Relaxed structures: Hf4IrZn3

One point defect at a time was put into Hf4IrZn3: Hf vacancy (next to 8 Zn); Zn-on-Hf antisite (next to 8 Zn); Hf vacancy (next to 6 Hf, 2 Ir and 6 Zn). The perfect cell has 32 atoms. Its lattice was held, and the atoms relaxed.

Hf4IrZn3 (Pmmm), relaxed in r2SCAN:
{"group": "Pmmm", "cell": {"a": 3.384, "b": 4.578, "c": 9.08}, "sites": [["Hf", "1a", 0, 0, 0], ["Hf", "1c", 0, 0, 0.5], ["Hf", "2r", 0, 0.5, 0.2455], ["Ir", "1f", 0.5, 0.5, 0], ["Zn", "1h", 0.5, 0.5, 0.5], ["Zn", "2s", 0.5, 0, 0.2543]]}

A neutral Hf vacancy (next to 8 Zn) in Hf4IrZn3 (Pmmm), 32-atom cell, relaxed in r2SCAN:
{"group": "Fmmm", "cell": {"a": 9.157, "b": 13.535, "c": 18.161}, "sites": [["Hf", "4a", 0, 0, 0], ["Hf", "8c", 0, 0.25, 0.25], ["Hf", "8h", 0, 0.2382, 0], ["Hf", "8i", 0, 0, 0.2561], ["Hf", "16j", 0.25, 0.25, 0.1244], ["Hf", "16n", 0.2468, 0, 0.1309], ["Ir", "16k", 0.25, 0.127, 0.25], ["Zn", "16m", 0, 0.1113, 0.3963], ["Zn", "16m", 0, 0.1243, 0.1266], ["Zn", "16o", 0.2241, 0.1131, 0.5]]}

A neutral Hf vacancy (next to 8 Zn) in Hf4IrZn3 (Pmmm), 32-atom cell, relaxed in PBEsol:
{"group": "Fmmm", "cell": {"a": 9.064, "b": 13.539, "c": 17.983}, "sites": [["Hf", "4a", 0, 0, 0], ["Hf", "8c", 0, 0.25, 0.25], ["Hf", "8h", 0, 0.2376, 0], ["Hf", "8i", 0, 0, 0.256], ["Hf", "16j", 0.25, 0.25, 0.1241], ["Hf", "16n", 0.2464, 0, 0.1313], ["Ir", "16k", 0.25, 0.1274, 0.25], ["Zn", "16m", 0, 0.1108, 0.3971], ["Zn", "16m", 0, 0.1243, 0.1268], ["Zn", "16o", 0.2235, 0.1126, 0.5]]}

A neutral Zn-on-Hf antisite (next to 8 Zn) in Hf4IrZn3 (Pmmm), 32-atom cell, relaxed in r2SCAN:
{"group": "Fmmm", "cell": {"a": 9.157, "b": 13.535, "c": 18.161}, "sites": [["Hf", "4a", 0, 0, 0], ["Hf", "8c", 0, 0.25, 0.25], ["Hf", "8h", 0, 0.2407, 0], ["Hf", "8i", 0, 0, 0.2529], ["Hf", "16j", 0.25, 0.25, 0.1273], ["Hf", "16n", 0.2462, 0, 0.3733], ["Ir", "16k", 0.25, 0.1231, 0.25], ["Zn", "4b", 0, 0, 0.5], ["Zn", "16m", 0, 0.1219, 0.1258], ["Zn", "16m", 0, 0.1232, 0.3854], ["Zn", "16o", 0.2342, 0.1213, 0.5]]}

A neutral Zn-on-Hf antisite (next to 8 Zn) in Hf4IrZn3 (Pmmm), 32-atom cell, relaxed in PBEsol:
{"group": "Fmmm", "cell": {"a": 9.064, "b": 13.539, "c": 17.983}, "sites": [["Hf", "4a", 0, 0, 0], ["Hf", "8c", 0, 0.25, 0.25], ["Hf", "8h", 0, 0.2389, 0], ["Hf", "8i", 0, 0, 0.2533], ["Hf", "16j", 0.25, 0.25, 0.1274], ["Hf", "16n", 0.2464, 0, 0.3735], ["Ir", "16k", 0.25, 0.1229, 0.25], ["Zn", "4b", 0, 0, 0.5], ["Zn", "16m", 0, 0.1217, 0.1265], ["Zn", "16m", 0, 0.1237, 0.3859], ["Zn", "16o", 0.2328, 0.1217, 0.5]]}

A neutral Hf vacancy (next to 6 Hf, 2 Ir and 6 Zn) in Hf4IrZn3 (Pmmm), 32-atom cell, relaxed in r2SCAN:
{"group": "Fmm2", "cell": {"a": 9.157, "b": 13.535, "c": 18.161}, "sites": [["Hf", "4a", 0, 0, 0.125], ["Hf", "4a", 0, 0, 0.3729], ["Hf", "4a", 0, 0, 0.6311], ["Hf", "8b", 0.25, 0.25, 0.2563], ["Hf", "8b", 0.25, 0.25, 0.4938], ["Hf", "8c", 0, 0.2351, 0.3729], ["Hf", "8c", 0, 0.247, 0.1265], ["Hf", "8d", 0.2414, 0, 0.7497], ["Hf", "8d", 0.2453, 0, 0.5052], ["Ir", "8c", 0, 0.1201, 0.2482], ["Ir", "8c", 0, 0.1335, 0.7459], ["Zn", "8c", 0, 0.1177, 0.9901], ["Zn", "8c", 0, 0.1246, 0.5033], ["Zn", "16e", 0.2026, 0.1077, 0.8785], ["Zn", "16e", 0.2483, 0.1297, 0.6252]]}

A neutral Hf vacancy (next to 6 Hf, 2 Ir and 6 Zn) in Hf4IrZn3 (Pmmm), 32-atom cell, relaxed in PBEsol:
{"group": "Fmm2", "cell": {"a": 9.064, "b": 13.539, "c": 17.983}, "sites": [["Hf", "4a", 0, 0, 0.1245], ["Hf", "4a", 0, 0, 0.3731], ["Hf", "4a", 0, 0, 0.6315], ["Hf", "8b", 0.25, 0.25, 0.2569], ["Hf", "8b", 0.25, 0.25, 0.4932], ["Hf", "8c", 0, 0.2339, 0.3731], ["Hf", "8c", 0, 0.2474, 0.1272], ["Hf", "8d", 0.2442, 0, 0.749], ["Hf", "8d", 0.2444, 0, 0.505], ["Ir", "8c", 0, 0.1204, 0.2474], ["Ir", "8c", 0, 0.1315, 0.7478], ["Zn", "8c", 0, 0.1179, 0.9905], ["Zn", "8c", 0, 0.1248, 0.5039], ["Zn", "16e", 0.1966, 0.1062, 0.8777], ["Zn", "16e", 0.2486, 0.13, 0.6248]]}
